Relaxed structures: Ba8Rh3Ag

One point defect at a time was put into Ba8Rh3Ag: Ag-on-Rh antisite; Ba interstitial. The perfect cell has 24 atoms. Its lattice was held, and the atoms relaxed.

A neutral Ag-on-Rh antisite in Ba8Rh3Ag (R-3m), 24-atom cell, relaxed in r2SCAN:
{"group": "C2/m", "cell": {"a": 15.984, "b": 9.228, "c": 15.486, "beta": 110.12}, "sites": [["Ag", "2a", 0, 0, 0], ["Ag", "2b", 0, 0.5, 0], ["Ag", "2c", 0, 0, 0.5], ["Ba", "4i", 0.1298, 0.5, 0.3869], ["Ba", "4i", 0.1364, 0, 0.8819], ["Ba", "4i", 0.1377, 0.5, 0.8843], ["Ba", "4i", 0.1404, 0, 0.3865], ["Ba", "8j", 0.1259, 0.267, 0.6111], ["Ba", "8j", 0.1365, 0.2495, 0.1194], ["Rh", "2d", 0, 0.5, 0.5], ["Rh", "4e", 0.25, 0.25, 0], ["Rh", "4f", 0.25, 0.25, 0.5]]}

A neutral Ag-on-Rh antisite in Ba8Rh3Ag (R-3m), 24-atom cell, relaxed in PBEsol:
{"group": "C2/m", "cell": {"a": 15.605, "b": 9.009, "c": 15.024, "beta": 110.26}, "sites": [["Ag", "2b", 0, 0.5, 0], ["Ag", "2c", 0, 0, 0.5], ["Ag", "2d", 0, 0.5, 0.5], ["Ba", "4i", 0.1288, 0, 0.8848], ["Ba", "4i", 0.1353, 0.5, 0.3798], ["Ba", "4i", 0.1365, 0, 0.382], ["Ba", "4i", 0.1387, 0.5, 0.8841], ["Ba", "8j", 0.1263, 0.234, 0.1137], ["Ba", "8j", 0.1362, 0.2503, 0.6217], ["Rh", "2a", 0, 0, 0], ["Rh", "4e", 0.25, 0.25, 0], ["Rh", "4f", 0.25, 0.25, 0.5]]}

A neutral Ba interstitial in Ba8Rh3Ag (R-3m), 24-atom cell, relaxed in r2SCAN:
25
Lattice="-9.2282 0 0 4.6141 -7.9918 0 4.6141 -2.6639 14.5411" pbc="T T T"
Ba -4.621 -5.557 1.794
Ba -0.007 -5.379 1.872
Ba -7.079 -1.31 1.934
Ba -2.162 -1.31 1.934
Rh -2.327 -6.741 3.391
Rh 2.314 -6.741 3.391
Ag -4.621 -2.781 3.564
Rh -0.007 -2.758 3.681
Ba 4.608 -8.046 5.144
Ba -0.007 -7.879 5.15
Ba -2.119 -4.159 5.139
Ba 2.105 -4.159 5.139
Ba 4.608 -5.097 8.338
Ba -0.007 -2.866 9.016
Ba -1.889 -6.736 9.572
Ba 1.876 -6.736 9.572
Ba -4.621 -2.06 9.561
Rh -2.456 -4.07 10.567
Rh 2.443 -4.07 10.567
Ag 4.608 -8.043 10.701
Rh -0.007 -7.947 11.647
Ba 4.608 -5.202 12.427
Ba -0.007 -5.157 12.643
Ba 2.276 -9.501 12.682
Ba 6.94 -9.501 12.682

A neutral Ba interstitial in Ba8Rh3Ag (R-3m), 24-atom cell, relaxed in PBEsol:
25
Lattice="-9.0093 0 0 4.5046 -7.8023 0 4.5046 -2.6008 14.0953" pbc="T T T"
Ba -4.511 -5.409 1.697
Ba -0.006 -5.249 1.788
Ba -6.903 -1.286 1.834
Ba -2.119 -1.286 1.834
Rh -2.266 -6.568 3.328
Rh 2.253 -6.568 3.328
Ag -4.511 -2.711 3.447
Rh -0.006 -2.67 3.517
Ba 4.498 -7.849 5.026
Ba -0.006 -7.699 5.024
Ba -2.082 -4.051 5.019
Ba 2.069 -4.051 5.019
Ba 4.498 -4.992 8.089
Ba -0.006 -2.794 8.712
Ba -1.835 -6.606 9.23
Ba 1.822 -6.606 9.23
Ba -4.511 -2.008 9.239
Rh -2.397 -3.962 10.26
Rh 2.384 -3.962 10.26
Ag 4.498 -7.851 10.357
Rh -0.006 -7.749 11.316
Ba 4.498 -5.107 12.095
Ba 2.243 -9.295 12.306
Ba 6.753 -9.295 12.306
Ba -0.006 -5.006 12.264
